Relaxed structures: Nb3V2CN4

The amount of B in Nb3V2CN4 was varied, by putting it in place of one N atom (site 2 of 4) in cells of 20 and 10 atoms. In each cell the atoms and the lattice relaxed.

B substituting for N (site 2 of 4) in Nb3V2CN4 (Amm2), 12.5% B, relaxed in r2SCAN (VASP):
20
Lattice="-0.0001 2.7902 2.9213 -0.0001 -2.7902 2.9213 12.6046 0 -1.4609" pbc="T T T"
N 1.549 0 0.022
N 6.825 0 -0.026
N 11.817 0 0
V 0.797 -1.393 1.461
Nb 5.969 -1.398 1.461
Nb 10.931 -1.396 1.46
N 4.153 0 1.461
C 9.21 0 1.46
V 0.797 1.393 1.461
Nb 5.969 1.398 1.461
Nb 10.931 1.396 1.46
Nb 3.252 -1.395 2.921
V 8.467 -1.395 2.921
N 1.549 0 2.899
N 6.825 0 2.948
N 11.819 0 2.921
Nb 3.252 1.395 2.921
V 8.467 1.395 2.921
B 4.256 0 4.382
C 9.213 0 4.382

B substituting for N (site 2 of 4) in Nb3V2CN4 (Amm2), 12.5% B, relaxed in PBEsol (VASP):
20
Lattice="-0.0001 2.7761 2.8974 -0.0001 -2.7761 2.8974 12.5032 0 -1.449" pbc="T T T"
N 1.534 0 0.02
N 6.778 0 -0.024
N 11.725 0 0
V 0.789 -1.387 1.449
Nb 5.924 -1.385 1.449
Nb 10.843 -1.389 1.448
N 4.127 0 1.449
C 9.131 0 1.448
V 0.789 1.387 1.449
Nb 5.924 1.385 1.449
Nb 10.843 1.389 1.448
Nb 3.229 -1.388 2.897
V 8.389 -1.388 2.897
N 1.534 0 2.877
N 6.778 0 2.922
N 11.727 0 2.897
Nb 3.229 1.388 2.897
V 8.389 1.388 2.897
B 4.218 0 4.346
C 9.133 0 4.346

B substituting for N (site 2 of 4) in Nb3V2CN4 (Amm2), 25% B, relaxed in r2SCAN (VASP):
10
Lattice="0 -2.7735 0 0 0 2.9134 -13.0223 0 -1.4567" pbc="T T T"
V -12.296 -1.387 0
Nb -6.716 -1.387 0
Nb -1.746 -1.387 0
B -8.578 0 0
C -3.467 0 0
Nb -9.836 -1.387 1.457
V -4.213 -1.387 1.457
N -11.535 0 1.457
N -5.874 0 1.457
N -0.85 0 1.457

B substituting for N (site 2 of 4) in Nb3V2CN4 (Amm2), 25% B, relaxed in PBEsol (VASP):
10
Lattice="0 -2.7601 0 0 0 2.8869 -12.9201 0 -1.4434" pbc="T T T"
V -12.199 -1.38 0
Nb -6.665 -1.38 0
Nb -1.731 -1.38 0
B -8.509 0 0
C -3.446 0 0
Nb -9.754 -1.38 1.443
V -4.192 -1.38 1.443
N -11.446 0 1.443
N -5.818 0 1.443
N -0.84 0 1.443
